Relaxed structures: Hf2ZrTiN4

In Hf2ZrTiN4, every Hf atom was replaced by Nb, Ta or W. Each began in the structure of Hf2ZrTiN4, and the atoms and the lattice relaxed within its symmetry.

Hf2ZrTiN4 (P3m1), relaxed in vdW-DF3-opt2 (Quantum ESPRESSO):
{"group": "P3m1", "cell": {"a": 3.098, "c": 10.717}, "sites": [["Hf", "1a", 0, 0, 0.1258], ["Hf", "1b", "1/3", "2/3", 0.3809], ["N", "1c", "2/3", "1/3", 0.0002], ["N", "1c", "2/3", "1/3", 0.2532], ["N", "1c", "2/3", "1/3", 0.5057], ["N", "1c", "2/3", "1/3", 0.7408], ["Ti", "1a", 0, 0, 0.6241], ["Zr", "1b", "1/3", "2/3", 0.8693]]}

Nb2ZrTiN4 (P3m1), relaxed in vdW-DF3-opt2 (Quantum ESPRESSO):
{"group": "P3m1", "cell": {"a": 3.009, "c": 10.86}, "sites": [["N", "1c", "2/3", "1/3", 0.0036], ["N", "1c", "2/3", "1/3", 0.2533], ["N", "1c", "2/3", "1/3", 0.5032], ["N", "1c", "2/3", "1/3", 0.739], ["Nb", "1a", 0, 0, 0.1256], ["Nb", "1b", "1/3", "2/3", 0.381], ["Ti", "1a", 0, 0, 0.6267], ["Zr", "1b", "1/3", "2/3", 0.8676]]}

Ta2ZrTiN4 (P3m1), relaxed in PBEsol (our DFT code):
{"group": "P3m1", "cell": {"a": 2.989, "c": 10.829}, "sites": [["N", "1c", "2/3", "1/3", 0.0049], ["N", "1c", "2/3", "1/3", 0.2533], ["N", "1c", "2/3", "1/3", 0.502], ["N", "1c", "2/3", "1/3", 0.7387], ["Ta", "1a", 0, 0, 0.1252], ["Ta", "1b", "1/3", "2/3", 0.3815], ["Ti", "1a", 0, 0, 0.6271], ["Zr", "1b", "1/3", "2/3", 0.8674]]}

Ta2ZrTiN4 (P3m1), relaxed in vdW-DF3-opt2 (Quantum ESPRESSO):
{"group": "P3m1", "cell": {"a": 3.001, "c": 10.908}, "sites": [["N", "1c", "2/3", "1/3", 0.0046], ["N", "1c", "2/3", "1/3", 0.2533], ["N", "1c", "2/3", "1/3", 0.5022], ["N", "1c", "2/3", "1/3", 0.7388], ["Ta", "1a", 0, 0, 0.1252], ["Ta", "1b", "1/3", "2/3", 0.3815], ["Ti", "1a", 0, 0, 0.6271], ["Zr", "1b", "1/3", "2/3", 0.8674]]}

W2ZrTiN4 (P3m1), relaxed in PBEsol (our DFT code):
{"group": "P3m1", "cell": {"a": 2.938, "c": 10.941}, "sites": [["N", "1c", "2/3", "1/3", 0.0122], ["N", "1c", "2/3", "1/3", 0.2538], ["N", "1c", "2/3", "1/3", 0.4959], ["N", "1c", "2/3", "1/3", 0.7377], ["Ti", "1a", 0, 0, 0.6272], ["W", "1a", 0, 0, 0.1249], ["W", "1b", "1/3", "2/3", 0.3819], ["Zr", "1b", "1/3", "2/3", 0.8665]]}

W2ZrTiN4 (P3m1), relaxed in vdW-DF3-opt2 (Quantum ESPRESSO):
{"group": "P3m1", "cell": {"a": 2.951, "c": 11.034}, "sites": [["N", "1c", "2/3", "1/3", 0.0116], ["N", "1c", "2/3", "1/3", 0.2538], ["N", "1c", "2/3", "1/3", 0.4963], ["N", "1c", "2/3", "1/3", 0.7378], ["Ti", "1a", 0, 0, 0.6274], ["W", "1a", 0, 0, 0.1248], ["W", "1b", "1/3", "2/3", 0.382], ["Zr", "1b", "1/3", "2/3", 0.8663]]}

Nb2ZrTiN4 (P3m1), held on the lattice of Hf2ZrTiN4, relaxed in r2SCAN (our DFT code):
{"group": "P3m1", "cell": {"a": 3.107, "c": 10.737}, "sites": [["N", "1c", "2/3", "1/3", 0.0024], ["N", "1c", "2/3", "1/3", 0.2525], ["N", "1c", "2/3", "1/3", 0.5031], ["N", "1c", "2/3", "1/3", 0.7408], ["Nb", "1a", 0, 0, 0.1249], ["Nb", "1b", "1/3", "2/3", 0.3812], ["Ti", "1a", 0, 0, 0.6282], ["Zr", "1b", "1/3", "2/3", 0.8668]]}

Nb2ZrTiN4 (P3m1), held on the lattice of Hf2ZrTiN4, relaxed in PBEsol (our DFT code):
{"group": "P3m1", "cell": {"a": 3.089, "c": 10.656}, "sites": [["N", "1c", "2/3", "1/3", 0.0033], ["N", "1c", "2/3", "1/3", 0.2528], ["N", "1c", "2/3", "1/3", 0.5025], ["N", "1c", "2/3", "1/3", 0.7406], ["Nb", "1a", 0, 0, 0.1253], ["Nb", "1b", "1/3", "2/3", 0.381], ["Ti", "1a", 0, 0, 0.6273], ["Zr", "1b", "1/3", "2/3", 0.8673]]}

Nb2ZrTiN4 (P3m1), held on the lattice of Hf2ZrTiN4, relaxed in vdW-DF3-opt2 (Quantum ESPRESSO):
{"group": "P3m1", "cell": {"a": 3.098, "c": 10.716}, "sites": [["N", "1c", "2/3", "1/3", 0.003], ["N", "1c", "2/3", "1/3", 0.2527], ["N", "1c", "2/3", "1/3", 0.5028], ["N", "1c", "2/3", "1/3", 0.7407], ["Nb", "1a", 0, 0, 0.1253], ["Nb", "1b", "1/3", "2/3", 0.381], ["Ti", "1a", 0, 0, 0.6274], ["Zr", "1b", "1/3", "2/3", 0.8672]]}
